Relaxed structures: NaCoO2

In NaCoO2 at 5 GPa, every Co atom was replaced by Cr, Fe or Ni. Each began in the structure of NaCoO2, and the atoms and the lattice relaxed at 5 GPa within its symmetry.

NaCrO2 (R-3m), at 5 GPa, spin-polarized, relaxed in PBE (VASP):
{"group": "R-3m", "cell": {"a": 2.992, "c": 15.71}, "sites": [["Cr", "3b", 0, 0, 0.5], ["Na", "3a", 0, 0, 0], ["O", "6c", 0, 0, 0.2329]]}

NaNiO2 (R-3m), at 5 GPa, spin-polarized, relaxed in PBE (VASP):
{"group": "R-3m", "cell": {"a": 2.961, "c": 15.427}, "sites": [["Na", "3a", 0, 0, 0], ["Ni", "3b", 0, 0, 0.5], ["O", "6c", 0, 0, 0.231]]}
